Crystal record: Ru3PtAl4 (Pmmm)

This crystal was modelled from Ru3NiAl4 (Pmmm) by replacing Ni by Pt.

The geometry is from r2SCAN (our DFT code, 500 eV cutoff) under symmetry constraints. Values from PBEsol (our DFT code) follow a separate relaxation.

Computing times, on virtual CPUs of a shared AMD EPYC server
Method | k-points | One run
r2SCAN (our DFT code) | 12×9×5 | 46 s on 1 CPU
PBEsol (our DFT code) | 12×9×5 | 46 s on 1 CPU
r2SCAN+rVV10 (VASP) | 12×9×5 | not given
OFR2 (VASP) | 12×9×5 | not given
HSE06 (our DFT code) | 10×7×4 | 57 s on 4 CPUs
One run is the wall time to compute the 8-atom cell from scratch, at fixed geometry with those k-points, plus any analysis of its bands, orbitals and charges, which differs between methods.

The resistivity is only the part that phonons cause in a perfect, ordered crystal, by the Boltzmann equation with harmonic phonons and no thermal expansion. In tests, half of 74 compounds measured 1.1 to 2 times r2SCAN's value, or 1.2 to 2.1 times PBEsol's, in part from their defects. A quarter measured more, carbides often several times as much, and a few about a third less than was computed. Spin-orbit coupling is left out, and can matter with Pt: in tests with Ta, W, Re, Ir and Pt, leaving it out put the resistivity 4 to 36% low. The mean over directions is the inverse of the mean conductivity, and is near a polycrystal's value.

The crystal is orthorhombic (Pmmm). Its primitive cell in JSON:
{"lattice_angstrom": [[3.0383, 0.0, 0.0], [0.0, 4.1993, 0.0], [0.0, 0.0, 8.4206]], "species": ["Al", "Al", "Al", "Al", "Pt", "Ru", "Ru", "Ru"], "fractional": [[0.5, 0.5, 0.0], [0.5, 0.5, 0.5], [0.5, 0.0, 0.2588], [0.5, 0.0, 0.7412], [0.0, 0.0, 0.0], [0.0, 0.0, 0.5], [0.0, 0.5, 0.2446], [0.0, 0.5, 0.7554]]}

At 0 K, r2SCAN finds no imaginary vibration in a supercell of 192 atoms.

Property | r2SCAN | PBEsol
Formation energy (eV/atom) | −0.888 | −0.799
Volume per atom (Å³) | 13.43 | 13.35
Resistivity from phonons at 300 K (mean over directions), in μΩ cm | 9.15 | 10.15
Bulk modulus (GPa) | n/a | 218

It has no band gap in r2SCAN, and the states at the Fermi level are mainly Ru d. It has none in HSE06 either.